HfGe2SiO8 (P3)

HfGe2SiO8 was built from SnGe2SiO8 (P3; itself made from SiO2 by substitution) by replacing Sn by Hf.

How was it computed?
We optimised the atoms and lattice with plane-wave PBE in VASP, keeping the symmetry. We then ran the hybrid HSE06@PBE (GPAW) on the result. For comparison we relaxed it with the machine-learned potential SevenNet-l3i5.

Computing times, on virtual CPUs of a shared server
Method | k-points | One run
PBE (VASP) | 6×6×3 | not given
HSE06@PBE (GPAW) | 3×3×2 | 2 min on 4 CPUs
SevenNet-l3i5 | n/a | under 1 s on 1 CPU
One run is the wall time to compute the 12-atom cell from scratch, at fixed geometry with those k-points, plus any analysis of its bands, orbitals and charges, which differs between methods.

A machine-learned potential finds that this structure, once disturbed, distorts and gains at least 10 meV per atom.

Where are the atoms?
data_HfGe2SiO8
_symmetry_space_group_name_H-M 'P3'
_symmetry_Int_Tables_number 143
_cell_length_a 5.402
_cell_length_b 5.402
_cell_length_c 9.458
_cell_angle_alpha 90
_cell_angle_beta 90
_cell_angle_gamma 120
loop_
_atom_site_label
_atom_site_fract_x
_atom_site_fract_y
_atom_site_fract_z
O1 0.0765 0.3636 0.9836
O2 0.2811 0.3334 0.5099
O3 0.3333 0.6667 0.7519
O4 0 0 0.2658
Si1 0.3333 0.6667 0.9229
Ge1 0.3333 0.6667 0.5684
Ge2 0 0 0.4502
Hf1 0 0 0.06

Hf has 4 O at 1.93 to 1.95 Å; Si has 4 O at 1.62 to 1.63 Å; Ge has 4 O at 1.73 to 1.77 Å.

What is known of its stability?
At 0 K, SevenNet-l3i5 finds it unstable, with imaginary vibration at the zone centre (down to 44i cm⁻¹).

What does the calculation predict?
Property | Method and value
Band gap (eV) | PBE gives 3.57, HSE06@PBE gives 5.40
Formation energy (eV/atom) | PBE gives −2.323, SevenNet-l3i5 gives −2.314
Volume per atom (Å³) | PBE gives 19.92, SevenNet-l3i5 gives 19.97
Harmonic-mean electron mass (m_e) | PBE gives 0.713

In PBE the gap is nearly direct; the valence edge is mainly O p; the conduction edge is mainly Ge s, O p and O s.